Crystal record: Na2ScTa2O8 (P4/mmm)

This crystal was modelled from Cs2LaTa2O8 (P4/mmm; itself made from Rb2LaNb2O8 by substitution) by replacing La by Sc, then replacing Cs by Na.

How was it computed?
We optimised the atoms and lattice with plane-wave PBE in VASP, keeping the symmetry. For comparison we relaxed it with the machine-learned potential MACE-MPA-0.

Computing times, on virtual CPUs of a shared server
Method | k-points | One run
PBE (VASP) | 9×9×3 | 2.1 min on 2 CPUs
r2SCAN (VASP) | 9×9×3 | 6.7 min on 2 CPUs
MACE-MPA-0 | n/a | under 1 s on 1 CPU
One run is the wall time to compute the 13-atom cell from scratch, at fixed geometry with those k-points, plus any analysis of its bands, orbitals and charges, which differs between methods.

A machine-learned potential finds that this structure, once disturbed, distorts and gains at least 219 meV per atom. The density of states is a broadened average over interpolated bands, and can be 20% or more from the value at the Fermi level itself. The orbitals' densities at the program's own Fermi level add up to more than the PBE density of states. Two such values in three are over 10% too low, and some by half. A review of the runs doubts the density of states, as the average over energy may be centred away from the program's own Fermi level.

What does the calculation predict?
Property | PBE | MACE-MPA-0
Formation energy (eV/atom) | −2.200 | −2.378
Volume per atom (Å³) | 15.31 | 15.11
Density of states within 0.4 eV of E_F (states/eV per atom) | 0.33 | n/a

It has no band gap in PBE, and the states at the Fermi level are mainly O p.

What is known of its stability?
At 0 K, MACE-MPA-0 finds it unstable, with imaginary vibration at the zone centre (down to 286i cm⁻¹).

Where are the atoms?
data_Na2ScTa2O8
_symmetry_space_group_name_H-M 'P4/mmm'
_symmetry_Int_Tables_number 123
_cell_length_a 3.773
_cell_length_b 3.773
_cell_length_c 13.987
_cell_angle_alpha 90
_cell_angle_beta 90
_cell_angle_gamma 90
loop_
_atom_site_label
_atom_site_fract_x
_atom_site_fract_y
_atom_site_fract_z
O1 0.5 0.5 0.5
O2 0.5 0.5 0.2894
O3 0.5 0.5 0
O4 0 0.5 0.1213
Na1 0 0 0.3906
Sc1 0 0 0
Ta1 0.5 0.5 0.1596